Relaxed structures: MoSSe

The amount of Cl in a sheet of MoSSe was varied, by putting it in place of one Se atom in cells of 36, 24 and 12 atoms. In each cell the atoms and the in-plane lattice relaxed.

Cl substituting for Se in a sheet of MoSSe, 8.33% Cl, relaxed in r2SCAN (VASP) (doubtful: a missing or small moment may come from starting with too little spin, or none):
36
Lattice="5.6437 9.7669 0 -11.2874 0 0 0 0 16.3765" pbc="T T F"
Se -7.518 0 6.529
Se -1.869 0 6.528
Se -7.53 3.254 6.523
Se -1.878 3.257 6.529
Se -7.522 6.51 6.529
Se -1.886 6.513 6.523
S -4.699 1.619 6.65
S 0.942 1.641 6.649
S -4.702 8.126 6.649
S 0.945 8.148 6.65
S -4.709 4.88 6.658
S 0.934 4.887 6.658
Mo -11.232 0 8.184
Mo -5.578 0 8.181
Mo -8.525 1.64 8.181
Mo -2.863 1.625 8.193
Mo -5.607 3.245 8.187
Mo 0.041 3.256 8.195
Mo -2.869 4.887 8.195
Mo 2.775 4.88 8.195
Mo -5.602 6.51 8.195
Mo 0.036 6.522 8.187
Mo -2.881 8.127 8.181
Mo 2.78 8.142 8.193
S -4.702 1.625 9.723
S 0.938 1.629 9.726
S -4.713 4.875 9.724
S 0.931 4.892 9.724
S -4.706 8.138 9.726
S 0.941 8.142 9.723
Cl -7.521 0 9.761
Se -1.862 0 9.851
Se -7.525 3.253 9.85
Se -1.878 3.257 9.857
Se -7.522 6.51 9.857
Se -1.881 6.514 9.85

Cl substituting for Se in a sheet of MoSSe, 8.33% Cl, relaxed in PBEsol (VASP):
36
Lattice="5.5522 9.6085 0 -11.1045 0 0 0 0 16.3765" pbc="T T F"
Se -7.397 0 6.505
Se -1.838 0 6.515
Se -7.407 3.2 6.509
Se -1.846 3.204 6.516
Se -7.398 6.404 6.516
Se -1.854 6.408 6.509
S -4.625 1.592 6.642
S 0.927 1.613 6.638
S -4.632 4.803 6.649
S 0.92 4.805 6.649
S -4.625 7.995 6.638
S 0.927 8.016 6.642
Mo -11.048 0 8.185
Mo -5.497 0 8.181
Mo -8.383 1.61 8.183
Mo -2.818 1.597 8.193
Mo -5.52 3.193 8.187
Mo 0.041 3.201 8.196
Mo -2.821 4.81 8.195
Mo 2.732 4.798 8.195
Mo -5.511 6.407 8.196
Mo 0.033 6.415 8.187
Mo -2.831 7.998 8.183
Mo 2.734 8.011 8.193
S -4.626 1.599 9.734
S 0.922 1.604 9.74
S -4.637 4.796 9.734
S 0.916 4.812 9.734
S -4.63 8.005 9.74
S 0.926 8.009 9.734
Cl -7.4 0 9.757
Se -1.83 0 9.863
Se -7.402 3.202 9.867
Se -1.847 3.203 9.872
Se -7.399 6.405 9.872
Se -1.85 6.406 9.867

Cl substituting for Se in a sheet of MoSSe, 12.5% Cl, spin-polarized, relaxed in r2SCAN (VASP):
24
Lattice="-5.6333 6.5064 0 -5.6333 -6.5064 0 0 0 16.3765" pbc="T T F"
Se -7.509 -3.234 6.527
Se -7.496 0 6.534
Se -1.865 0 6.522
Se -7.509 3.234 6.527
S -4.668 -1.658 6.622
S -4.668 1.658 6.622
S -4.682 -4.873 6.657
S -4.682 4.873 6.657
Mo -5.53 0 8.096
Mo -5.603 -3.254 8.195
Mo -8.496 -1.626 8.207
Mo -2.846 -1.639 8.187
Mo -11.216 0 8.188
Mo -8.496 1.626 8.207
Mo -2.846 1.639 8.187
Mo -5.603 3.254 8.195
S -4.709 -4.875 9.733
S -4.706 -1.606 9.706
S -4.706 1.606 9.706
S -4.709 4.875 9.733
Se -1.87 0 9.848
Se -7.509 -3.252 9.866
Cl -7.643 0 9.888
Se -7.509 3.252 9.866

Cl substituting for Se in a sheet of MoSSe, 12.5% Cl, spin-polarized, relaxed in PBEsol (VASP) (doubtful):
24
Lattice="-5.5451 6.3935 0 -5.5451 -6.3935 0 0 0 16.3765" pbc="T T F"
Se -7.402 -3.188 6.519
Se -7.38 0 6.492
Se -1.837 0 6.501
Se -7.402 3.188 6.519
S -4.622 -4.782 6.637
S -4.621 -1.587 6.643
S -4.621 1.587 6.643
S -4.622 4.782 6.637
Mo -5.507 -3.188 8.192
Mo -8.376 -1.58 8.183
Mo -2.812 -1.585 8.196
Mo -11.041 0 8.182
Mo -5.498 0 8.186
Mo -8.376 1.58 8.183
Mo -2.812 1.585 8.196
Mo -5.507 3.188 8.192
S -4.634 -4.792 9.741
S -4.62 -1.593 9.74
S -4.62 1.593 9.74
S -4.634 4.792 9.741
Cl -7.369 0 9.804
Se -7.399 -3.189 9.863
Se -1.819 0 9.88
Se -7.399 3.189 9.863

Cl substituting for Se in a sheet of MoSSe, 25% Cl, spin-polarized, relaxed in r2SCAN (VASP):
12
Lattice="5.6719 3.2507 0 -5.6719 3.2507 0 0 0 16.3765" pbc="T T F"
Se -1.874 3.251 6.544
Se 3.772 3.251 6.533
S 0.95 1.639 6.646
S 0.95 4.863 6.646
Mo 2.761 1.633 8.19
Mo -5.619 3.251 8.187
Mo 0.082 3.251 8.189
Mo 2.761 4.869 8.19
S 0.939 1.62 9.735
S 0.939 4.882 9.735
Cl -1.882 3.251 9.807
Se 3.782 3.251 9.837

Cl substituting for Se in a sheet of MoSSe, 25% Cl, spin-polarized, relaxed in PBEsol (VASP):
12
Lattice="5.5498 3.1856 0 -5.5498 3.1856 0 0 0 16.3765" pbc="T T F"
Se -1.829 3.186 6.502
Se 3.682 3.186 6.521
S 0.928 1.61 6.634
S 0.928 4.761 6.634
Mo 2.711 1.577 8.191
Mo -5.504 3.186 8.182
Mo 0.062 3.186 8.193
Mo 2.711 4.795 8.191
S 0.916 1.581 9.751
Cl -1.825 3.186 9.832
S 0.916 4.79 9.751
Se 3.702 3.186 9.856
